Cubic CoZnCr4O8 from first principles

The starting structure is Materials Project mp-1215697.

How was it computed?
The geometry is from r2SCAN (VASP, 520 eV cutoff) under symmetry constraints. Single-point runs followed with the hybrid HSE06 (VASP). Values from PBEsol (VASP) follow a separate relaxation.

Computing times, on virtual CPUs of a shared Intel Xeon server
Method | k-points | One run
r2SCAN (VASP) | 6×6×6 | not given
r2SCAN (GPAW) | 6×6×6 | 11 min on 8 CPUs
PBEsol (VASP) | 6×6×6 | not given
mBJ (VASP) | 6×6×6 | not given
HSE06 (VASP) | 3×3×3 | not given
One run is the wall time to compute the 14-atom cell from scratch, at fixed geometry with those k-points, plus any analysis of its bands, orbitals and charges, which differs between methods.

The spins were started parallel, and another order may lie lower.

Where are the atoms?
The crystal is cubic (F-43m). Its primitive cell in extended XYZ format, in Å:
14
Lattice="-2.953 5.1148 0 0 3.4099 4.8223 2.953 5.1148 0" pbc="T T T"
O 0 3.41 2.848
O 0 1.861 0.658
O 1.341 4.184 0.658
O -1.341 4.184 0.658
O 0 6.82 0.765
O 0 8.371 2.96
O -1.344 6.044 2.96
O 1.344 6.044 2.96
Cr 0 5.114 1.808
Cr 1.477 7.673 1.808
Cr -1.477 7.673 1.808
Cr 0 6.82 4.22
Co 0 10.23 3.617
Zn 0 3.41 4.822

What does the calculation predict?
Property | Method and value
Band gap (eV) | r2SCAN gives 1.77, HSE06 gives 4.19, PBEsol gives 0.05
Formation energy (eV/atom) | r2SCAN gives −2.191, PBEsol gives −1.759
Spin moment per atom (μB) | r2SCAN gives 1.07, HSE06 gives 1.07, PBEsol gives 1.07
Volume per atom (Å³) | r2SCAN gives 10.41, PBEsol gives 10.22
Harmonic-mean electron mass (m_e) | r2SCAN gives 1.855

In r2SCAN the valence edge is mainly Cr d; the conduction edge is mainly Co d and Cr d.

What is known of its stability?
At 0 K, the machine-learned potential PET-OMat-S finds no imaginary vibration at the zone centre.